Relaxed structures: KNbO3

A uniaxial stress strained KNbO3 along [001]. Positive strain is tensile. The atoms and the rest of the lattice relaxed, so that the only stress is the imposed one.

KNbO3 (P4mm), relaxed in rSCAN (GPAW):
{"group": "P4mm", "cell": {"a": 3.955, "c": 4.131}, "sites": [["K", "1a", 0, 0, 0.9958], ["Nb", "1b", 0.5, 0.5, 0.4771], ["O", "1b", 0.5, 0.5, 0.038], ["O", "2c", 0, 0.5, 0.527]]}

KNbO3 (P4mm), relaxed in optB88-vdW (SIESTA):
{"group": "P4mm", "cell": {"a": 4.004, "c": 4.083}, "sites": [["K", "1a", 0, 0, 0.0029], ["Nb", "1b", 0.5, 0.5, 0.4877], ["O", "1b", 0.5, 0.5, 0.0257], ["O", "2c", 0, 0.5, 0.5243]]}

KNbO3 (P4mm), -1.5% uniaxial strain along [001], relaxed in HSE06 (our DFT code) (doubtful: two programs disagree under PBEsol):
{"group": "P4mm", "cell": {"a": 3.964, "c": 4.083}, "sites": [["K", "1a", 0, 0, 0.999], ["Nb", "1b", 0.5, 0.5, 0.4816], ["O", "1b", 0.5, 0.5, 0.0339], ["O", "2c", 0, 0.5, 0.5252]]}

KNbO3 (P4mm), -1.5% uniaxial strain along [001], relaxed in PBEsol (our DFT code) (doubtful: two programs disagree under PBEsol):
{"group": "P4mm", "cell": {"a": 3.98, "c": 4.005}, "sites": [["K", "1a", 0, 0, 0.0043], ["Nb", "1b", 0.5, 0.5, 0.4919], ["O", "1b", 0.5, 0.5, 0.0234], ["O", "2c", 0, 0.5, 0.5227]]}

KNbO3 (P4mm), -1.5% uniaxial strain along [001], relaxed in r2SCAN (our DFT code) (doubtful: two programs disagree under PBEsol):
{"group": "P4mm", "cell": {"a": 3.986, "c": 4.046}, "sites": [["K", "1a", 0, 0, 0.0025], ["Nb", "1b", 0.5, 0.5, 0.4872], ["O", "1b", 0.5, 0.5, 0.0276], ["O", "2c", 0, 0.5, 0.5238]]}

KNbO3 (P4mm), -1.5% uniaxial strain along [001], relaxed in rSCAN (GPAW):
{"group": "P4mm", "cell": {"a": 3.965, "c": 4.068}, "sites": [["K", "1a", 0, 0, 0.9992], ["Nb", "1b", 0.5, 0.5, 0.4815], ["O", "1b", 0.5, 0.5, 0.0332], ["O", "2c", 0, 0.5, 0.5255]]}

KNbO3 (P4mm), -1.5% uniaxial strain along [001], relaxed in optB88-vdW (SIESTA):
{"group": "P4mm", "cell": {"a": 4.015, "c": 4.023}, "sites": [["K", "1a", 0, 0, 0.0062], ["Nb", "1b", 0.5, 0.5, 0.4947], ["O", "1b", 0.5, 0.5, 0.0213], ["O", "2c", 0, 0.5, 0.5214]]}

KNbO3 (P4mm), -3% uniaxial strain along [001], relaxed in HSE06 (our DFT code) (doubtful: two programs disagree under PBEsol):
{"group": "P4mm", "cell": {"a": 3.975, "c": 4.02}, "sites": [["K", "1a", 0, 0, 0.0024], ["Nb", "1b", 0.5, 0.5, 0.4864], ["O", "1b", 0.5, 0.5, 0.0292], ["O", "2c", 0, 0.5, 0.5234]]}

KNbO3 (P4mm), -3% uniaxial strain along [001], relaxed in r2SCAN (our DFT code) (doubtful: two programs disagree under PBEsol):
{"group": "P4mm", "cell": {"a": 3.998, "c": 3.984}, "sites": [["K", "1a", 0, 0, 0.0063], ["Nb", "1b", 0.5, 0.5, 0.4944], ["O", "1b", 0.5, 0.5, 0.0225], ["O", "2c", 0, 0.5, 0.5209]]}

KNbO3 (P4mm), -3% uniaxial strain along [001], relaxed in PBEsol (GPAW) (doubtful: two programs disagree under PBEsol):
{"group": "P4mm", "cell": {"a": 3.981, "c": 3.955}, "sites": [["K", "1a", 0, 0, 0.0058], ["Nb", "1b", 0.5, 0.5, 0.4943], ["O", "1b", 0.5, 0.5, 0.0219], ["O", "2c", 0, 0.5, 0.5214]]}

KNbO3 (P4mm), -3% uniaxial strain along [001], relaxed in rSCAN (GPAW):
{"group": "P4mm", "cell": {"a": 3.976, "c": 4.006}, "sites": [["K", "1a", 0, 0, 0.0026], ["Nb", "1b", 0.5, 0.5, 0.4866], ["O", "1b", 0.5, 0.5, 0.0282], ["O", "2c", 0, 0.5, 0.5237]]}

KNbO3 (P4mm), -4.5% uniaxial strain along [001], relaxed in HSE06 (our DFT code) (doubtful: two programs disagree under PBEsol):
{"group": "P4mm", "cell": {"a": 3.985, "c": 3.958}, "sites": [["K", "1a", 0, 0, 0.0132], ["Nb", "1b", 0.5, 0.5, 0.5136], ["O", "1b", 0.5, 0.5, 0.0127], ["O", "2c", 0, 0.5, 0.5127]]}

KNbO3 (P4mm), -4.5% uniaxial strain along [001], relaxed in PBEsol (our DFT code) (doubtful: two programs disagree under PBEsol):
{"group": "P4mm", "cell": {"a": 4.003, "c": 3.883}, "sites": [["K", "1a", 0, 0, 0.013], ["Nb", "1b", 0.5, 0.5, 0.5132], ["O", "1b", 0.5, 0.5, 0.0129], ["O", "2c", 0, 0.5, 0.5129]]}

KNbO3 (P4mm), -4.5% uniaxial strain along [001], relaxed in r2SCAN (our DFT code) (doubtful: two programs disagree under PBEsol):
{"group": "P4mm", "cell": {"a": 4.008, "c": 3.922}, "sites": [["K", "1a", 0, 0, 0.013], ["Nb", "1b", 0.5, 0.5, 0.5132], ["O", "1b", 0.5, 0.5, 0.0129], ["O", "2c", 0, 0.5, 0.5129]]}

KNbO3 (P4mm), -4.5% uniaxial strain along [001], relaxed in LDA (VASP):
{"group": "P4/mmm", "cell": {"a": 3.98, "c": 3.813}, "sites": [["K", "1a", 0, 0, 0], ["Nb", "1d", 0.5, 0.5, 0.5], ["O", "1c", 0.5, 0.5, 0], ["O", "2e", 0, 0.5, 0.5]]}

KNbO3 (P4mm), -4.5% uniaxial strain along [001], relaxed in rSCAN (GPAW):
{"group": "P4mm", "cell": {"a": 3.988, "c": 3.944}, "sites": [["K", "1a", 0, 0, 0.0131], ["Nb", "1b", 0.5, 0.5, 0.5142], ["O", "1b", 0.5, 0.5, 0.0125], ["O", "2c", 0, 0.5, 0.5126]]}

KNbO3 (P4mm), -4.5% uniaxial strain along [001], relaxed in optB88-vdW (SIESTA):
{"group": "P4mm", "cell": {"a": 4.038, "c": 3.901}, "sites": [["K", "1a", 0, 0, 0.0129], ["Nb", "1b", 0.5, 0.5, 0.5125], ["O", "1b", 0.5, 0.5, 0.013], ["O", "2c", 0, 0.5, 0.5132]]}

KNbO3 (P4mm), -4.5% uniaxial strain along [001], other dimensions held, relaxed in HSE06 (our DFT code) (doubtful: two programs disagree under PBEsol):
{"group": "P4mm", "cell": {"a": 3.955, "c": 3.958}, "sites": [["K", "1a", 0, 0, 0.0132], ["Nb", "1b", 0.5, 0.5, 0.5135], ["O", "1b", 0.5, 0.5, 0.0128], ["O", "2c", 0, 0.5, 0.5127]]}

KNbO3 (P4mm), -4.5% uniaxial strain along [001], other dimensions held, relaxed in rSCAN (GPAW):
{"group": "P4mm", "cell": {"a": 3.955, "c": 3.944}, "sites": [["K", "1a", 0, 0, 0.0131], ["Nb", "1b", 0.5, 0.5, 0.5138], ["O", "1b", 0.5, 0.5, 0.0127], ["O", "2c", 0, 0.5, 0.5127]]}
